Relaxed structures: IrGa3

Films of IrGa3 with (100) faces were cut to different thicknesses. Each has the bulk's composition, and bare surfaces. The in-plane lattice was held at the bulk's, and all atoms relaxed.

IrGa3 (P42/mnm), relaxed in PBEsol:
{"group": "P4_2/mnm", "cell": {"a": 6.497, "c": 6.592}, "sites": [["Ga", "4c", 0, 0.5, 0], ["Ga", "8j", 0.1406, 0.1406, 0.2443], ["Ir", "4f", 0.1588, 0.8412, 0.5]]}

The (100) surface of IrGa3 (P42/mnm), 6.5 Å film, relaxed in PBEsol:
16
Lattice="6.497 0 0 0 6.592 0 0 0 18.3117" pbc="T T F"
Ir 4.291 0 6.939
Ga 2.819 2.006 6.865
Ga 2.819 4.586 6.865
Ga 0.101 0 6.972
Ga 5.625 3.296 7.21
Ir 1.993 0 8.419
Ga 4.17 1.316 9.078
Ga 4.17 5.276 9.078
Ga 0.922 1.98 9.234
Ga 0.922 4.612 9.234
Ir 5.242 3.296 9.893
Ga 2.376 0 11.102
Ga 3.35 3.296 11.34
Ga 6.067 1.29 11.447
Ir 1.042 3.296 11.372
Ga 6.067 5.302 11.447

The (100) surface of IrGa3 (P42/mnm), 9.7 Å film, relaxed in PBEsol:
24
Lattice="6.497 0 0 0 6.592 0 0 0 21.5602" pbc="T T F"
Ga 2.222 1.624 6.472
Ga 2.222 4.968 6.472
Ir 4.16 0 6.684
Ga 0.048 0 7.16
Ga 0.323 3.296 7.363
Ga 4.253 1.594 8.464
Ga 4.253 4.998 8.464
Ir 2.142 0 8.676
Ga 0.966 1.772 9.735
Ir 5.455 3.296 9.722
Ga 0.966 4.82 9.735
Ga 3.248 0 10.78
Ga 3.248 3.296 10.78
Ga 5.531 1.772 11.825
Ir 1.042 3.296 11.839
Ga 5.531 4.82 11.825
Ir 4.355 0 12.885
Ga 2.244 1.594 13.096
Ga 2.244 4.998 13.096
Ga 6.174 3.296 14.197
Ga 6.449 0 14.4
Ir 2.337 0 14.876
Ga 4.275 1.624 15.088
Ga 4.275 4.968 15.088

The (100) surface of IrGa3 (P42/mnm), 13.0 Å film, relaxed in PBEsol:
32
Lattice="6.497 0 0 0 6.592 0 0 0 24.8087" pbc="T T F"
Ga 2.219 1.579 6.403
Ga 2.219 5.013 6.403
Ir 4.174 0 6.668
Ga 0.071 0 7.081
Ga 0.464 3.296 7.416
Ga 4.247 1.612 8.417
Ga 4.247 4.98 8.417
Ir 2.151 0 8.663
Ga 0.93 1.739 9.721
Ir 5.441 3.296 9.717
Ga 0.93 4.853 9.721
Ga 3.184 3.296 10.672
Ga 3.26 0 10.753
Ga 5.459 1.772 11.769
Ir 1.022 3.296 11.836
Ga 5.459 4.82 11.769
Ir 4.27 0 12.972
Ga 2.21 1.524 13.04
Ga 2.21 5.068 13.04
Ga 6.433 0 14.136
Ga 0.012 3.296 14.056
Ir 2.193 0 15.092
Ga 4.178 1.557 15.087
Ga 4.178 5.035 15.087
Ir 5.4 3.296 16.145
Ga 0.999 1.684 16.391
Ga 0.999 4.908 16.391
Ga 3.712 0 17.392
Ga 3.32 3.296 17.728
Ir 0.926 3.296 18.141
Ga 5.468 1.717 18.406
Ga 5.468 4.875 18.406

The (100) surface of IrGa3 (P42/mnm), 16.2 Å film, relaxed in PBEsol:
40
Lattice="6.497 0 0 0 6.592 0 0 0 28.0572" pbc="T T F"
Ga 2.126 1.57 6.412
Ga 2.126 5.022 6.412
Ir 4.088 0 6.669
Ga 6.485 0 7.101
Ga 0.342 3.296 7.381
Ga 4.163 1.589 8.436
Ga 4.163 5.003 8.436
Ir 2.085 0 8.693
Ga 0.831 1.735 9.707
Ir 5.347 3.296 9.702
Ga 0.831 4.857 9.707
Ga 3.082 3.296 10.597
Ga 3.116 0 10.84
Ga 5.386 1.79 11.761
Ir 0.941 3.296 11.786
Ga 5.386 4.802 11.761
Ir 4.277 0 12.994
Ga 2.335 1.738 13.112
Ga 2.335 4.854 13.112
Ga 0 0 14.029
Ga 0 3.296 14.029
Ga 4.162 1.738 14.946
Ga 4.162 4.854 14.946
Ir 2.22 0 15.064
Ga 1.111 1.79 16.297
Ir 5.555 3.296 16.271
Ga 1.111 4.802 16.297
Ga 3.381 0 17.217
Ga 3.415 3.296 17.46
Ga 5.666 1.735 18.35
Ir 1.15 3.296 18.356
Ga 5.666 4.857 18.35
Ir 4.411 0 19.365
Ga 2.334 1.589 19.621
Ga 2.334 5.003 19.621
Ga 6.155 3.296 20.676
Ga 0.012 0 20.956
Ir 2.409 0 21.389
Ga 4.371 1.57 21.646
Ga 4.371 5.022 21.646
